Relaxed structures: HfZrTiS6

A uniaxial stress strained HfZrTiS6 along [11-20]. Positive strain is tensile. The atoms and the rest of the lattice relaxed, so that the only stress is the imposed one.

HfZrTiS6 (P3m1), relaxed in rVV10:
{"group": "P3m1", "cell": {"a": 3.614, "c": 17.368}, "sites": [["Hf", "1a", 0, 0, 0.997], ["S", "1b", "1/3", "2/3", 0.0821], ["S", "1b", "1/3", "2/3", 0.4228], ["S", "1b", "1/3", "2/3", 0.7444], ["S", "1c", "2/3", "1/3", 0.25], ["S", "1c", "2/3", "1/3", 0.589], ["S", "1c", "2/3", "1/3", 0.9118], ["Ti", "1a", 0, 0, 0.6667], ["Zr", "1a", 0, 0, 0.3364]]}

HfZrTiS6 (P3m1), relaxed in HSE06+D3(BJ):
{"group": "P3m1", "cell": {"a": 3.532, "c": 16.82}, "sites": [["Hf", "1a", 0, 0, 0.997], ["S", "1b", "1/3", "2/3", 0.0845], ["S", "1b", "1/3", "2/3", 0.425], ["S", "1b", "1/3", "2/3", 0.7456], ["S", "1c", "2/3", "1/3", 0.2482], ["S", "1c", "2/3", "1/3", 0.5872], ["S", "1c", "2/3", "1/3", 0.9094], ["Ti", "1a", 0, 0, 0.6664], ["Zr", "1a", 0, 0, 0.3366]]}

HfZrTiS6 (P3m1), -1.5% uniaxial strain along [11-20], relaxed in rVV10:
{"group": "Cm", "cell": {"a": 6.279, "b": 3.56, "c": 17.421, "beta": 90.27}, "sites": [["Hf", "2a", 0.4999, 0.5, 0.003], ["S", "2a", 0.1662, 0.5, 0.2553], ["S", "2a", 0.1668, 0.5, 0.9176], ["S", "2a", 0.1671, 0.5, 0.577], ["S", "2a", 0.3329, 0, 0.0884], ["S", "2a", 0.3331, 0, 0.7503], ["S", "2a", 0.3338, 0, 0.4114], ["Ti", "2a", 0.5, 0.5, 0.3333], ["Zr", "2a", 0.0002, 0, 0.6637]]}

HfZrTiS6 (P3m1), -1.5% uniaxial strain along [11-20], relaxed in r2SCAN+D3(BJ):
{"group": "Cm", "cell": {"a": 6.215, "b": 3.524, "c": 17.431, "beta": 90.27}, "sites": [["Hf", "2a", 0.4999, 0.5, 0.0031], ["S", "2a", 0.1662, 0.5, 0.2565], ["S", "2a", 0.1669, 0.5, 0.9189], ["S", "2a", 0.1672, 0.5, 0.5778], ["S", "2a", 0.333, 0, 0.0873], ["S", "2a", 0.3331, 0, 0.7491], ["S", "2a", 0.3335, 0, 0.4104], ["Ti", "2a", 0.4998, 0.5, 0.3334], ["Zr", "2a", 0.0002, 0, 0.6634]]}

HfZrTiS6 (P3m1), -1.5% uniaxial strain along [11-20], relaxed in HSE06+D3(BJ):
{"group": "Cm", "cell": {"a": 6.135, "b": 3.479, "c": 16.862, "beta": 90.28}, "sites": [["Hf", "2a", 0.4999, 0.5, 0.0029], ["S", "2a", 0.1663, 0.5, 0.2541], ["S", "2a", 0.1668, 0.5, 0.915], ["S", "2a", 0.1672, 0.5, 0.5748], ["S", "2a", 0.3329, 0, 0.0908], ["S", "2a", 0.3332, 0, 0.7522], ["S", "2a", 0.3336, 0, 0.4132], ["Ti", "2a", 0.0001, 0, 0.3336], ["Zr", "2a", 0.0002, 0, 0.6635]]}

HfZrTiS6 (P3m1), -0.75% uniaxial strain along [11-20], relaxed in rVV10:
{"group": "Cm", "cell": {"a": 6.27, "b": 3.587, "c": 17.392, "beta": 90.12}, "sites": [["Hf", "2a", 0.4999, 0.5, 0.003], ["S", "2a", 0.1665, 0.5, 0.2554], ["S", "2a", 0.1668, 0.5, 0.9177], ["S", "2a", 0.167, 0.5, 0.5771], ["S", "2a", 0.3331, 0, 0.0883], ["S", "2a", 0.3331, 0, 0.7502], ["S", "2a", 0.3335, 0, 0.4112], ["Ti", "2a", 0.5, 0.5, 0.3333], ["Zr", "2a", 0.0001, 0, 0.6637]]}

HfZrTiS6 (P3m1), -0.75% uniaxial strain along [11-20], relaxed in r2SCAN+D3(BJ):
{"group": "Cm", "cell": {"a": 6.206, "b": 3.551, "c": 17.41, "beta": 90.14}, "sites": [["Hf", "2a", 0.5, 0.5, 0.0031], ["S", "2a", 0.1664, 0.5, 0.2567], ["S", "2a", 0.1668, 0.5, 0.9191], ["S", "2a", 0.1668, 0.5, 0.5779], ["S", "2a", 0.3332, 0, 0.7489], ["S", "2a", 0.3333, 0, 0.0872], ["S", "2a", 0.3335, 0, 0.4102], ["Ti", "2a", 0, 0, 0.3334], ["Zr", "2a", 0.5, 0.5, 0.6634]]}

HfZrTiS6 (P3m1), -0.75% uniaxial strain along [11-20], relaxed in HSE06+D3(BJ):
{"group": "Cm", "cell": {"a": 6.126, "b": 3.506, "c": 16.835, "beta": 90.17}, "sites": [["Hf", "2a", 0.4999, 0.5, 0.0029], ["S", "2a", 0.1661, 0.5, 0.2543], ["S", "2a", 0.1666, 0.5, 0.9152], ["S", "2a", 0.1669, 0.5, 0.5748], ["S", "2a", 0.3332, 0, 0.0907], ["S", "2a", 0.3333, 0, 0.4131], ["S", "2a", 0.3334, 0, 0.7519], ["Ti", "2a", 0.0005, 0, 0.3337], ["Zr", "2a", 0.0001, 0, 0.6634]]}

HfZrTiS6 (P3m1), +0.75% uniaxial strain along [11-20], relaxed in rVV10 (doubtful: the cells may differ in a second way, such as a distortion that only some of them made, so their differences needn't come from the stated change):
{"group": "Cm", "cell": {"a": 6.254, "b": 3.642, "c": 17.346, "beta": 90.18}, "sites": [["Hf", "2a", 0.0015, 0, 0.003], ["S", "2a", 0.1678, 0.5, 0.7498], ["S", "2a", 0.1683, 0.5, 0.088], ["S", "2a", 0.1686, 0.5, 0.4111], ["S", "2a", 0.3343, 0, 0.5775], ["S", "2a", 0.3349, 0, 0.9181], ["S", "2a", 0.3359, 0, 0.2557], ["Ti", "2a", 0.4878, 0.5, 0.3333], ["Zr", "2a", 0.0009, 0, 0.6637]]}

HfZrTiS6 (P3m1), +1.5% uniaxial strain along [11-20], relaxed in rVV10 (doubtful: the cells may differ in a second way, such as a distortion that only some of them made, so their differences needn't come from the stated change):
{"group": "Cm", "cell": {"a": 6.245, "b": 3.669, "c": 17.323, "beta": 90.33}, "sites": [["Hf", "2a", 0.0015, 0, 0.003], ["S", "2a", 0.1679, 0.5, 0.7497], ["S", "2a", 0.1684, 0.5, 0.0878], ["S", "2a", 0.169, 0.5, 0.411], ["S", "2a", 0.3345, 0, 0.5777], ["S", "2a", 0.335, 0, 0.9182], ["S", "2a", 0.3358, 0, 0.2559], ["Ti", "2a", 0.4868, 0.5, 0.3332], ["Zr", "2a", 0.0011, 0, 0.6637]]}

HfZrTiS6 (P3m1), +1.5% uniaxial strain along [11-20], other dimensions held, relaxed in rVV10 (doubtful: the cells may differ in a second way, such as a distortion that only some of them made, so their differences needn't come from the stated change):
{"group": "Cm", "cell": {"a": 6.26, "b": 3.669, "c": 17.369, "beta": 90.0}, "sites": [["Hf", "2a", 0.002, 0, 0.997], ["S", "2a", 0.1671, 0.5, 0.2506], ["S", "2a", 0.1671, 0.5, 0.5893], ["S", "2a", 0.1677, 0.5, 0.9125], ["S", "2a", 0.336, 0, 0.422], ["S", "2a", 0.3362, 0, 0.7439], ["S", "2a", 0.3366, 0, 0.0815], ["Ti", "2a", 0.4859, 0.5, 0.6668], ["Zr", "2a", 0.0014, 0, 0.3363]]}
